Relaxed structures: KNi2Se2

Films of KNi2Se2 with (101) faces were cut to different thicknesses. Each has the bulk's composition, and bare surfaces. The in-plane lattice was held at the bulk's, and all atoms relaxed.

The (101) surface of KNi2Se2 (I4/mmm), 3.7 Å film, relaxed in r2SCAN (VASP):
5
Lattice="3.918 0 0 -1.959 6.7798 0 0 0 15.6227" pbc="T T F"
Se 0 5.499 6.47
Ni 1.959 4.63 7.116
K 0 1.144 7.811
Ni 0 4.437 8.507
Se 1.959 3.568 9.152

The (101) surface of KNi2Se2 (I4/mmm), 3.7 Å film, relaxed in PBEsol (Quantum ESPRESSO):
5
Lattice="3.8712 0 0 -1.9356 6.6729 0 0 0 15.6227" pbc="T T F"
Se 0 5.398 6.445
Ni 1.936 4.526 7.11
K 0 1.126 7.811
Ni 0 4.398 8.513
Se 1.936 3.526 9.178

The (101) surface of KNi2Se2 (I4/mmm), 7.4 Å film, relaxed in r2SCAN (VASP):
10
Lattice="3.918 0 0 -1.959 6.7798 0 0 0 19.3354" pbc="T T F"
Se 0 5.064 6.541
K 0 1.358 7.303
Ni 1.959 4.835 7.603
Ni 0 4.592 9.105
Se 1.959 3.307 9.288
Se 1.959 0.124 10.047
Ni 1.959 5.618 10.23
Ni 0 5.375 11.732
K 0 2.073 12.032
Se 1.959 5.147 12.794

The (101) surface of KNi2Se2 (I4/mmm), 7.4 Å film, relaxed in PBEsol (Quantum ESPRESSO):
10
Lattice="3.8712 0 0 -1.9356 6.6729 0 0 0 19.3354" pbc="T T F"
Se 0 4.938 6.571
K 0 1.347 7.278
Ni 1.936 4.693 7.645
Ni 0 4.484 9.147
Se 1.936 3.215 9.396
Se 1.936 0.162 9.939
Ni 1.936 5.565 10.189
Ni 0 5.357 11.69
K 0 2.03 12.058
Se 1.936 5.111 12.764

The (101) surface of KNi2Se2 (I4/mmm), 11.1 Å film, relaxed in r2SCAN (VASP):
15
Lattice="3.918 0 0 -1.959 6.7798 0 0 0 23.0482" pbc="T T F"
Se 0 5.352 6.336
Ni 1.959 4.767 7.243
K 0 1.223 7.392
Ni 0 4.741 8.766
Se 1.959 3.44 9.085
Se 0 6.622 10.313
Ni 1.959 5.355 10.43
K 0 2.287 11.524
Ni 0 5.999 12.618
Se 1.959 4.732 12.736
Se 1.959 1.135 13.963
Ni 1.959 6.614 14.282
K 0 3.352 15.656
Ni 0 6.588 15.805
Se 1.959 6.003 16.712

The (101) surface of KNi2Se2 (I4/mmm), 11.1 Å film, relaxed in PBEsol (Quantum ESPRESSO):
15
Lattice="3.8712 0 0 -1.9356 6.6729 0 0 0 23.0482" pbc="T T F"
Se 0 5.246 6.359
Ni 1.936 4.613 7.258
K 0 1.17 7.413
Ni 0 4.656 8.784
Se 1.936 3.343 9.134
Se 0 6.527 10.291
Ni 1.936 5.246 10.464
K 0 2.251 11.524
Ni 0 5.929 12.584
Se 1.936 4.648 12.757
Se 1.936 1.16 13.914
Ni 1.936 6.52 14.264
K 0 3.333 15.635
Ni 0 6.562 15.791
Se 1.936 5.929 16.689
